Relaxed structures: SnO

One point defect at a time was put into a sheet of SnO: O vacancy; Sn vacancy. The perfect cell has 36 atoms. Its lattice was held, and the atoms relaxed.

A neutral O vacancy in a sheet of SnO, 36-atom cell, relaxed in PBEsol (VASP):
35
Lattice="11.3459 0 0 0 11.3459 0 0 0 15.3236" pbc="T T F"
Sn 1.969 3.661 6.44
Sn 1.774 7.722 6.413
Sn 1.975 0.116 6.543
Sn 9.485 3.647 6.544
Sn 5.59 3.868 6.476
Sn 5.763 7.503 6.47
Sn 9.527 7.514 6.475
Sn 5.754 11.286 6.489
Sn 9.344 0.16 6.56
O 1.801 5.724 7.393
O 3.713 7.629 7.439
O 5.563 1.938 7.5
O 9.414 9.538 7.523
O 11.304 0.121 7.581
O 0.191 3.573 7.648
O 7.488 3.818 7.571
O 9.612 5.5 7.644
O 3.708 3.866 7.73
O 7.738 7.428 7.67
O 5.824 9.295 7.675
O 3.944 11.165 7.655
O 7.485 0.067 7.835
O 5.629 5.752 7.792
O 11.287 7.622 7.773
O 1.826 9.541 7.756
O 9.39 1.969 7.967
Sn 3.672 1.818 8.742
Sn 0.109 5.624 8.778
Sn 7.626 5.611 8.843
Sn 3.643 5.803 8.755
Sn 3.816 9.352 8.808
Sn 7.642 9.389 8.847
Sn 11.277 9.55 8.828
Sn 0.097 1.832 8.891
Sn 7.361 1.985 8.895

A neutral Sn vacancy in a sheet of SnO, 36-atom cell, relaxed in PBEsol (VASP):
35
Lattice="11.3459 0 0 0 11.3459 0 0 0 15.3236" pbc="T T F"
Sn 5.673 7.564 6.429
Sn 5.673 3.822 6.497
Sn 1.931 7.564 6.497
Sn 9.415 7.564 6.497
Sn 5.673 11.306 6.497
Sn 1.901 3.792 6.573
Sn 9.445 3.792 6.573
Sn 1.901 11.336 6.573
Sn 9.445 11.336 6.573
O 2.107 1.891 7.489
O 9.239 1.891 7.489
O 0 3.998 7.489
O 0 11.13 7.489
O 5.673 1.891 7.63
O 5.673 5.713 7.633
O 0 7.564 7.63
O 3.822 7.564 7.633
O 7.524 7.564 7.633
O 5.673 9.415 7.633
O 3.824 3.848 7.742
O 7.522 3.848 7.742
O 1.957 5.715 7.742
O 9.389 5.715 7.742
O 1.957 9.413 7.742
O 9.389 9.413 7.742
O 3.824 11.28 7.742
O 7.522 11.28 7.742
Sn 3.781 1.891 8.775
Sn 7.565 1.891 8.775
Sn 0 5.672 8.775
Sn 0 9.456 8.775
Sn 3.84 5.731 8.872
Sn 7.506 5.731 8.872
Sn 3.84 9.397 8.872
Sn 7.506 9.397 8.872
